Relaxed structures: Na2Au

In Na2Au, every Na atom was replaced by Li, Cd or Pb. Each began in the structure of Na2Au, and the atoms and the lattice relaxed within its symmetry.

Li2Au (I4/mcm), relaxed in LDA:
{"group": "I4/mcm", "cell": {"a": 6.113, "c": 5.351}, "sites": [["Au", "4a", 0, 0, 0.25], ["Li", "8h", 0.1718, 0.3282, 0.5]]}

Pb2Au (I4/mcm), relaxed in LDA:
{"group": "I4/mcm", "cell": {"a": 7.246, "c": 5.614}, "sites": [["Au", "4a", 0, 0, 0.25], ["Pb", "8h", 0.1586, 0.3414, 0]]}
